Relaxed structures: Ag5CuSn2

A uniaxial stress strained Ag5CuSn2 along [100]. Positive strain is tensile. Indices refer to the conventional cell of the ordered crystal (Pm). The atoms and the rest of the lattice relaxed, so that the only stress is the imposed one.

Ag5CuSn2 (Pm), -1% uniaxial strain along [100], relaxed in PBEsol:
{"group": "Pm", "cell": {"a": 4.996, "b": 4.716, "c": 5.924, "beta": 90.29}, "sites": [["Ag", "1a", 0.1679, 0, 0.2507], ["Ag", "1a", 0.6767, 0, 0.5033], ["Ag", "1b", 0.3238, 0.5, 0.9979], ["Ag", "1b", 0.8288, 0.5, 0.249], ["Ag", "1b", 0.8438, 0.5, 0.7513], ["Cu", "1a", 0.164, 0, 0.7489], ["Sn", "1a", 0.6705, 0, 0.9903], ["Sn", "1b", 0.3245, 0.5, 0.5087]]}

Ag5CuSn2 (Pm), -0.5% uniaxial strain along [100], relaxed in PBEsol:
{"group": "Pm", "cell": {"a": 5.021, "b": 4.712, "c": 5.908, "beta": 90.3}, "sites": [["Ag", "1a", 0.1671, 0, 0.251], ["Ag", "1a", 0.6764, 0, 0.5031], ["Ag", "1b", 0.324, 0.5, 0.9979], ["Ag", "1b", 0.8295, 0.5, 0.2487], ["Ag", "1b", 0.8447, 0.5, 0.7511], ["Cu", "1a", 0.1634, 0, 0.749], ["Sn", "1a", 0.6695, 0, 0.9906], ["Sn", "1b", 0.3253, 0.5, 0.5086]]}

Ag5CuSn2 (Pm), +0.5% uniaxial strain along [100], relaxed in PBEsol:
{"group": "Pm", "cell": {"a": 5.072, "b": 4.697, "c": 5.882, "beta": 90.41}, "sites": [["Ag", "1a", 0.1657, 0, 0.2513], ["Ag", "1a", 0.6768, 0, 0.5023], ["Ag", "1b", 0.3235, 0.5, 0.9986], ["Ag", "1b", 0.8302, 0.5, 0.2487], ["Ag", "1b", 0.8463, 0.5, 0.7512], ["Cu", "1a", 0.1635, 0, 0.7482], ["Sn", "1a", 0.6676, 0, 0.9907], ["Sn", "1b", 0.3264, 0.5, 0.509]]}

Ag5CuSn2 (Pm), +1% uniaxial strain along [100], relaxed in PBEsol:
{"group": "Pm", "cell": {"a": 5.097, "b": 4.691, "c": 5.869, "beta": 90.41}, "sites": [["Ag", "1a", 0.165, 0, 0.2515], ["Ag", "1a", 0.6767, 0, 0.5021], ["Ag", "1b", 0.3235, 0.5, 0.9986], ["Ag", "1b", 0.8307, 0.5, 0.2484], ["Ag", "1b", 0.8473, 0.5, 0.7511], ["Cu", "1a", 0.163, 0, 0.7484], ["Sn", "1a", 0.6666, 0, 0.9909], ["Sn", "1b", 0.3271, 0.5, 0.509]]}

Ag5CuSn2 (Pm), +1% uniaxial strain along [100], other dimensions held, relaxed in PBEsol:
{"group": "Pm", "cell": {"a": 5.097, "b": 4.705, "c": 5.894, "beta": 90.34}, "sites": [["Ag", "1a", 0.1654, 0, 0.2515], ["Ag", "1a", 0.6771, 0, 0.5024], ["Ag", "1b", 0.3232, 0.5, 0.9984], ["Ag", "1b", 0.8305, 0.5, 0.2485], ["Ag", "1b", 0.8469, 0.5, 0.7512], ["Cu", "1a", 0.1632, 0, 0.7482], ["Sn", "1a", 0.6671, 0, 0.9909], ["Sn", "1b", 0.3267, 0.5, 0.5089]]}
